Relaxed structures: TaCoSi

One point defect at a time was put into TaCoSi: Co-on-Si antisite; Ta vacancy. The perfect cell has 24 atoms. Its lattice was held, and the atoms relaxed.

TaCoSi (Pnma), relaxed in r2SCAN+rVV10:
{"group": "Pnma", "cell": {"a": 6.166, "b": 3.623, "c": 6.958}, "sites": [["Co", "4c", 0.1405, 0.25, 0.5639], ["Si", "4c", 0.2244, 0.75, 0.3829], ["Ta", "4c", 0.0193, 0.25, 0.1798]]}

A neutral Co-on-Si antisite in TaCoSi (Pnma), 24-atom cell, relaxed in r2SCAN:
24
Lattice="-6.1799 3.6291 0 6.1799 3.6291 0 0 -3.6291 -6.9736" pbc="T T T"
Co -2.261 0.907 -6.557
Co 3.969 0.907 -6.518
Si -4.523 0.907 -6.152
Si 1.728 0.907 -6.153
Ta -0.153 -0.817 -5.678
Ta -0.153 2.632 -5.678
Ta -3.165 2.702 -4.758
Ta 3.015 2.742 -4.758
Co -1.472 0.907 -4.314
Si 4.83 0.907 -4.3
Co 0.862 0.907 -3.925
Co 0.889 4.536 -3.945
Co -0.862 -0.916 -3.015
Co -0.862 2.731 -3.015
Si -4.78 2.71 -2.675
Si 1.4 2.733 -2.675
Ta -2.907 0.907 -2.301
Ta 3.215 0.907 -2.242
Ta 0.113 0.907 -1.265
Ta 0.124 4.536 -1.234
Si -1.712 2.723 -0.807
Si 4.468 2.721 -0.807
Co -3.972 2.72 -0.456
Co 2.208 2.724 -0.456

A neutral Co-on-Si antisite in TaCoSi (Pnma), 24-atom cell, relaxed in PBEsol:
24
Lattice="-6.1583 3.6223 0 6.1583 3.6223 0 0 -3.6223 -6.96" pbc="T T T"
Co -2.25 0.906 -6.539
Co 3.963 0.906 -6.51
Si -4.512 0.906 -6.133
Si 1.725 0.906 -6.139
Ta -0.157 -0.809 -5.668
Ta -0.157 2.621 -5.668
Ta -3.156 2.699 -4.747
Ta 3.002 2.734 -4.747
Co -1.468 0.906 -4.308
Si 4.815 0.906 -4.298
Co 0.858 0.906 -3.915
Co 0.893 4.528 -3.934
Co -0.866 -0.912 -3.012
Co -0.866 2.723 -3.012
Si -4.761 2.705 -2.665
Si 1.398 2.729 -2.665
Ta -2.889 0.906 -2.301
Ta 3.206 0.906 -2.242
Ta 0.117 0.906 -1.259
Ta 0.128 4.528 -1.23
Si -1.706 2.72 -0.809
Si 4.452 2.714 -0.809
Co -3.964 2.717 -0.454
Co 2.194 2.716 -0.454

A neutral Co-on-Si antisite in TaCoSi (Pnma), 24-atom cell, relaxed in r2SCAN+rVV10:
24
Lattice="-6.1661 3.6227 0 6.1661 3.6227 0 0 -3.6227 -6.958" pbc="T T T"
Co -2.255 0.906 -6.542
Co 3.961 0.906 -6.503
Si -4.513 0.906 -6.138
Si 1.724 0.906 -6.139
Ta -0.152 -0.817 -5.665
Ta -0.152 2.628 -5.665
Ta -3.158 2.697 -4.748
Ta 3.008 2.737 -4.748
Co -1.468 0.906 -4.304
Si 4.819 0.906 -4.291
Co 0.86 0.906 -3.916
Co 0.888 4.528 -3.936
Co -0.861 -0.914 -3.009
Co -0.861 2.725 -3.009
Si -4.769 2.706 -2.669
Si 1.397 2.728 -2.669
Ta -2.901 0.906 -2.296
Ta 3.207 0.906 -2.237
Ta 0.113 0.906 -1.262
Ta 0.123 4.528 -1.232
Si -1.708 2.718 -0.805
Si 4.458 2.716 -0.805
Co -3.963 2.715 -0.455
Co 2.203 2.719 -0.455

A neutral Ta vacancy in TaCoSi (Pnma), 24-atom cell, relaxed in r2SCAN:
23
Lattice="-6.1799 3.6291 0 6.1799 3.6291 0 0 -3.6291 -6.9736" pbc="T T T"
Co -2.203 0.907 -6.525
Co 3.998 0.907 -6.493
Si 1.722 0.907 -6.198
Si -4.498 0.907 -6.14
Ta -0.154 -0.845 -5.733
Ta -0.154 2.66 -5.733
Ta 2.978 2.687 -4.748
Ta -3.202 2.757 -4.748
Si 4.833 0.907 -4.309
Si -1.426 0.907 -4.14
Co 0.859 0.907 -3.94
Co 0.929 4.536 -3.941
Co -0.82 -0.942 -3.05
Co -0.82 2.757 -3.05
Si -4.698 2.64 -2.623
Si 1.482 2.803 -2.623
Ta 3.201 0.907 -2.242
Ta 0.125 0.907 -1.317
Ta 0.036 4.536 -1.247
Si -1.793 2.633 -0.908
Si 4.387 2.811 -0.908
Co 2.182 2.679 -0.418
Co -3.998 2.765 -0.418

A neutral Ta vacancy in TaCoSi (Pnma), 24-atom cell, relaxed in PBEsol:
23
Lattice="-6.1583 3.6223 0 6.1583 3.6223 0 0 -3.6223 -6.96" pbc="T T T"
Co -2.187 0.906 -6.521
Co 3.992 0.906 -6.484
Si 1.717 0.906 -6.176
Si -4.487 0.906 -6.12
Ta -0.164 -0.837 -5.726
Ta -0.164 2.648 -5.726
Ta -3.193 2.746 -4.736
Ta 2.965 2.687 -4.736
Si 4.813 0.906 -4.311
Si -1.429 0.906 -4.12
Co 0.864 0.906 -3.923
Co 0.928 4.528 -3.933
Co -0.817 -0.946 -3.047
Co -0.817 2.757 -3.047
Si -4.672 2.629 -2.611
Si 1.486 2.805 -2.611
Ta 3.196 0.906 -2.242
Ta 0.137 0.906 -1.314
Ta 0.037 4.528 -1.239
Si -1.79 2.619 -0.922
Si 4.368 2.814 -0.922
Co 2.166 2.673 -0.411
Co -3.992 2.76 -0.411

A neutral Ta vacancy in TaCoSi (Pnma), 24-atom cell, relaxed in r2SCAN+rVV10:
23
Lattice="-6.1661 3.6227 0 6.1661 3.6227 0 0 -3.6227 -6.958" pbc="T T T"
Co -2.197 0.906 -6.512
Co 3.989 0.906 -6.479
Si 1.717 0.906 -6.184
Si -4.489 0.906 -6.124
Ta -0.155 -0.843 -5.72
Ta -0.155 2.654 -5.72
Ta 2.971 2.68 -4.738
Ta -3.195 2.754 -4.738
Si 4.823 0.906 -4.3
Si -1.427 0.906 -4.125
Co 0.859 0.906 -3.929
Co 0.927 4.528 -3.932
Co -0.818 -0.941 -3.043
Co -0.818 2.753 -3.043
Si -4.683 2.632 -2.616
Si 1.484 2.803 -2.616
Ta 3.194 0.906 -2.237
Ta 0.127 0.906 -1.314
Ta 0.035 4.528 -1.244
Si -1.791 2.625 -0.91
Si 4.375 2.809 -0.91
Co 2.176 2.675 -0.417
Co -3.991 2.759 -0.417
